Relaxed structures: ZrNCl

Sheets with different numbers of (0001) layers were taken from layered ZrNCl, stacked as in the bulk. Each sheet stands free in vacuum, and its atoms and in-plane lattice relaxed.

ZrNCl (R-3m), relaxed in LDA (SIESTA):
{"group": "R-3m", "cell": {"a": 3.571, "c": 26.849}, "sites": [["Cl", "6c", 0, 0, 0.3857], ["N", "6c", 0, 0, 0.1983], ["Zr", "6c", 0, 0, 0.1182]]}

A sheet of ZrNCl (R-3m), 2 layers, relaxed in LDA (SIESTA):
12
Lattice="3.5696 0 0 -1.7848 3.0914 0 0 0 28.393" pbc="T T F"
Cl 0 2.061 6.65
Zr 0 0 8.418
N 1.785 1.03 8.871
N 0 0 10.572
Zr 1.785 1.03 11.024
Cl 0 2.061 12.792
Cl 0 0 15.601
Zr 1.785 1.03 17.369
N 0 2.061 17.821
N 1.785 1.03 19.522
Zr 0 2.061 19.975
Cl 0 0 21.743
